Relaxed structures: ZrO2

Hydrostatic pressure was applied to ZrO2. The atoms and the lattice relaxed at each pressure.

ZrO2 (P21/c), at 4 GPa, relaxed in PBEsol (VASP):
{"group": "P2_1/c", "cell": {"a": 5.072, "b": 5.216, "c": 5.208, "beta": 98.93}, "sites": [["O", "4e", 0.0798, 0.1456, 0.826], ["O", "4e", 0.4458, 0.7404, 0.9838], ["Zr", "4e", 0.2776, 0.0414, 0.2101]]}

ZrO2 (P21/c), at 8 GPa, relaxed in PBEsol (VASP):
{"group": "P2_1/c", "cell": {"a": 5.013, "b": 5.215, "c": 5.114, "beta": 98.03}, "sites": [["O", "4e", 0.0887, 0.1303, 0.8125], ["O", "4e", 0.4443, 0.739, 0.9872], ["Zr", "4e", 0.2771, 0.0397, 0.212]]}

ZrO2 (P21/c), at 16 GPa, relaxed in PBEsol (VASP):
{"group": "P2_1/c", "cell": {"a": 4.928, "b": 5.202, "c": 4.935, "beta": 96.0}, "sites": [["O", "4e", 0.102, 0.111, 0.7925], ["O", "4e", 0.4437, 0.7387, 0.9923], ["Zr", "4e", 0.2745, 0.0368, 0.2187]]}
